Relaxed structures: SnSiGe2

A uniaxial stress strained SnSiGe2 along [001]. Positive strain is tensile. Indices refer to the conventional cell of the ordered crystal (Pm). On the cubic axes of the simpler crystal in which Si and Sn aren't told apart, [001] is of the type <111>. The atoms and the rest of the lattice relaxed, so that the only stress is the imposed one.

SnSiGe2 (Pm), relaxed in PBEsol (GPAW):
{"group": "Pm", "cell": {"a": 7.144, "b": 4.116, "c": 10.058, "beta": 90.1}, "sites": [["Ge", "1a", 0.3125, 0, 0.6027], ["Ge", "1a", 0.6853, 0, 0.9161], ["Ge", "1a", 0.9874, 0, 0.2394], ["Ge", "1b", 0.1455, 0.5, 0.9167], ["Ge", "1b", 0.5175, 0.5, 0.2614], ["Ge", "1b", 0.8552, 0.5, 0.5651], ["Si", "1a", 0.9983, 0, 0.9992], ["Si", "1b", 0.1577, 0.5, 0.6747], ["Si", "1b", 0.8426, 0.5, 0.3246], ["Sn", "1a", 0.327, 0, 0.3423], ["Sn", "1a", 0.6727, 0, 0.6573], ["Sn", "1b", 0.4983, 0.5, 0.0006]]}

SnSiGe2 (Pm), -2% uniaxial strain along [001], relaxed in PBEsol (GPAW):
{"group": "Pm", "cell": {"a": 7.178, "b": 4.134, "c": 9.857, "beta": 90.1}, "sites": [["Ge", "1a", 0.3125, 0, 0.6044], ["Ge", "1a", 0.6852, 0, 0.9171], ["Ge", "1a", 0.9871, 0, 0.2404], ["Ge", "1b", 0.1452, 0.5, 0.9183], ["Ge", "1b", 0.518, 0.5, 0.263], ["Ge", "1b", 0.8556, 0.5, 0.5664], ["Si", "1a", 0.9981, 0, 0.9979], ["Si", "1b", 0.1586, 0.5, 0.6741], ["Si", "1b", 0.8426, 0.5, 0.3234], ["Sn", "1a", 0.327, 0, 0.3408], ["Sn", "1a", 0.6722, 0, 0.6551], ["Sn", "1b", 0.4979, 0.5, 0.9991]]}

SnSiGe2 (Pm), -1% uniaxial strain along [001], relaxed in PBEsol (GPAW):
{"group": "Pm", "cell": {"a": 7.161, "b": 4.123, "c": 9.958, "beta": 90.09}, "sites": [["Ge", "1a", 0.3124, 0, 0.6034], ["Ge", "1a", 0.6854, 0, 0.9164], ["Ge", "1a", 0.9871, 0, 0.2398], ["Ge", "1b", 0.1455, 0.5, 0.9175], ["Ge", "1b", 0.5178, 0.5, 0.2622], ["Ge", "1b", 0.8556, 0.5, 0.5658], ["Si", "1a", 0.9982, 0, 0.9986], ["Si", "1b", 0.1581, 0.5, 0.6745], ["Si", "1b", 0.8426, 0.5, 0.3242], ["Sn", "1a", 0.3268, 0, 0.3415], ["Sn", "1a", 0.6723, 0, 0.6562], ["Sn", "1b", 0.4981, 0.5, 0]]}

SnSiGe2 (Pm), +1% uniaxial strain along [001], relaxed in PBEsol (GPAW):
{"group": "Pm", "cell": {"a": 7.129, "b": 4.109, "c": 10.159, "beta": 90.1}, "sites": [["Ge", "1a", 0.3125, 0, 0.6021], ["Ge", "1a", 0.6853, 0, 0.9158], ["Ge", "1a", 0.9877, 0, 0.239], ["Ge", "1b", 0.1456, 0.5, 0.916], ["Ge", "1b", 0.5171, 0.5, 0.2606], ["Ge", "1b", 0.8548, 0.5, 0.5645], ["Si", "1a", 0.9985, 0, 0.9997], ["Si", "1b", 0.1573, 0.5, 0.6748], ["Si", "1b", 0.8426, 0.5, 0.325], ["Sn", "1a", 0.3271, 0, 0.343], ["Sn", "1a", 0.6731, 0, 0.6583], ["Sn", "1b", 0.4985, 0.5, 0.0012]]}

SnSiGe2 (Pm), +2% uniaxial strain along [001], relaxed in PBEsol (GPAW):
{"group": "Pm", "cell": {"a": 7.123, "b": 4.102, "c": 10.259, "beta": 90.11}, "sites": [["Ge", "1a", 0.3126, 0, 0.6016], ["Ge", "1a", 0.6857, 0, 0.9155], ["Ge", "1a", 0.9881, 0, 0.2386], ["Ge", "1b", 0.1457, 0.5, 0.9153], ["Ge", "1b", 0.5171, 0.5, 0.2599], ["Ge", "1b", 0.8545, 0.5, 0.564], ["Si", "1a", 0.9986, 0, 0.0001], ["Si", "1b", 0.1567, 0.5, 0.6749], ["Si", "1b", 0.8425, 0.5, 0.3253], ["Sn", "1a", 0.327, 0, 0.3438], ["Sn", "1a", 0.6731, 0, 0.6593], ["Sn", "1b", 0.4983, 0.5, 0.0018]]}

SnSiGe2 (Pm), +2% uniaxial strain along [001], other dimensions held, relaxed in PBEsol (GPAW):
{"group": "Pm", "cell": {"a": 7.144, "b": 4.116, "c": 10.259, "beta": 90.1}, "sites": [["Ge", "1a", 0.3126, 0, 0.6015], ["Ge", "1a", 0.6856, 0, 0.9156], ["Ge", "1a", 0.988, 0, 0.2388], ["Ge", "1b", 0.1458, 0.5, 0.9154], ["Ge", "1b", 0.5171, 0.5, 0.26], ["Ge", "1b", 0.8544, 0.5, 0.5643], ["Si", "1a", 0.9985, 0, 0], ["Si", "1b", 0.1569, 0.5, 0.6748], ["Si", "1b", 0.8424, 0.5, 0.3253], ["Sn", "1a", 0.3272, 0, 0.3434], ["Sn", "1a", 0.673, 0, 0.6591], ["Sn", "1b", 0.4985, 0.5, 0.0016]]}
